Computed properties of SrMg2Zn6 (Immm)

The starting structure is a calculated one from the Alexandria database (agm003503294).

Method
We optimised the atoms and lattice with plane-wave r2SCAN, keeping the symmetry. For comparison we relaxed it with the hybrid HSE06, PBEsol and the machine-learned potential MACE-MPA-0.

Computing times, on virtual CPUs of a shared AMD EPYC server
Method | k-points | One run
r2SCAN | 8×8×8 | 91 s on 1 CPU
PBEsol | 8×8×8 | 55 s on 1 CPU
r2SCAN+SOC | 8×8×8 | 72 s on 4 CPUs
HSE03 | 8×8×8 | 56 s on 12 CPUs
HSE06 | 8×8×8 | 37 s on 16 CPUs
MACE-MPA-0 | n/a | under 1 s on 1 CPU
One run is the wall time to compute the 9-atom cell from scratch, at fixed geometry with those k-points, plus any analysis of its bands, orbitals and charges, which differs between methods.

A machine-learned potential finds that this structure, once disturbed, distorts and gains at least 9 meV per atom. HSE06 tends to make a metal's bands too wide and its moments too large, so a GGA is often nearer to measurement. The density of states is a broadened average over interpolated bands, and can be 20% or more from the value at the Fermi level itself.

Structure
The crystal is orthorhombic (Immm). Its primitive cell in POSCAR format:
SrMg2Zn6
1.0
-4.159 0 0
0 7.1588 0
2.0795 -3.5794 -6.152
Mg Zn Sr
2 6 1
Direct
0.1261 0.6261 0.2522
0.8739 0.3739 0.7478
0.5 0.6698 0
0.5 0.3302 0
0.6895 0.9737 0.379
0.3105 0.0263 0.621
0.6895 0.4052 0.379
0.3105 0.5948 0.621
0 0 0

Properties
Property | Method and value
Formation energy (eV/atom) | r2SCAN gives −0.104, HSE06 gives −0.074, PBEsol gives −0.076, MACE-MPA-0 gives −0.107
Volume per atom (Å³) | r2SCAN gives 20.35, HSE06 gives 21.20, PBEsol gives 19.79, MACE-MPA-0 gives 21.03
Bulk modulus (GPa) | MACE-MPA-0 gives 37
Density of states at E_F (states/eV per atom) | r2SCAN gives 0.37, HSE06 gives 0.34, PBEsol gives 0.39

It has no band gap in r2SCAN. It has none in HSE03 or HSE06 either.

Stability
At 0 K, MACE-MPA-0 finds it unstable, with imaginary vibration at the zone centre (down to 32i cm⁻¹).